Computed properties of Pt10GaSn (P-1)

Pt10GaSn was derived from Pt5Sn (C2/m) by replacing 50% of the Sn by Ga in an ordered pattern.

Structure relaxed by r2SCAN in our DFT code. Relaxed separately: the hybrid HSE06 (our DFT code) and PBEsol (our DFT code).

Computing times, on virtual CPUs of a shared Intel Xeon server
Method | k-points | One run
r2SCAN (our DFT code) | 7×6×5 | 4.4 min on 2 CPUs
PBEsol (our DFT code) | 7×6×5 | 5.1 min on 1 CPU
SCAN+rVV10 (VASP) | 7×6×5 | not given
r2SCAN+SOC (our DFT code) | 7×6×5 | 3.5 min on 8 CPUs
HSE06 (our DFT code) | 7×6×5 | 4 min on 12 CPUs
HSEsol (our DFT code) | 7×6×5 | 4 min on 12 CPUs
One run is the wall time to compute the 12-atom cell from scratch, at fixed geometry with those k-points, plus any analysis of its bands, orbitals and charges, which differs between methods.

HSE06 tends to make a metal's bands too wide and its moments too large, so a GGA is often nearer to measurement. The density of states is a broadened average over interpolated bands, and can be 20% or more from the value at the Fermi level itself.

The crystal is triclinic (P-1). Its primitive cell in extended XYZ format, in Å:
12
Lattice="4.3548 -2.0029 -0.0114 2.7254 2.0049 5.3313 -1.6326 -4.0108 5.3439" pbc="T T T"
Ga 3.539 -2.004 2.66
Sn 1.908 -2.005 8.004
Pt 4.349 -2.013 0.015
Pt 2.729 -1.995 5.305
Pt 1.024 -4.032 6.238
Pt 5.387 -1.98 6.243
Pt 4.417 -0.022 4.409
Pt 0.067 -1.983 4.438
Pt 1.768 -0.016 3.559
Pt 1.807 -3.986 3.573
Pt 3.639 -4.032 7.092
Pt 0.955 -1.988 1.772

At 0 K, r2SCAN finds no imaginary vibration at the zone centre. Its r2SCAN energy of mixing from Pt5Sn and Pt5Ga in the C2/m structure is +4 meV/atom.

Property | r2SCAN | HSE06 | PBEsol
Formation energy (eV/atom) | −0.243 | −0.341 | −0.239
Volume per atom (Å³) | 15.54 | 15.45 | 15.31
Bulk modulus (GPa) | n/a | n/a | 253
Density of states within 0.4 eV of E_F (states/eV per atom) | 0.80 | 0.56 | 0.84
Shear modulus (GPa) | n/a | n/a | 53

It has no band gap in r2SCAN, and the states at the Fermi level are mainly Pt d. It has none in HSE06 or HSEsol either. The machine-learned potential PET-OMat-S disagrees on the shear modulus, giving 27 GPa.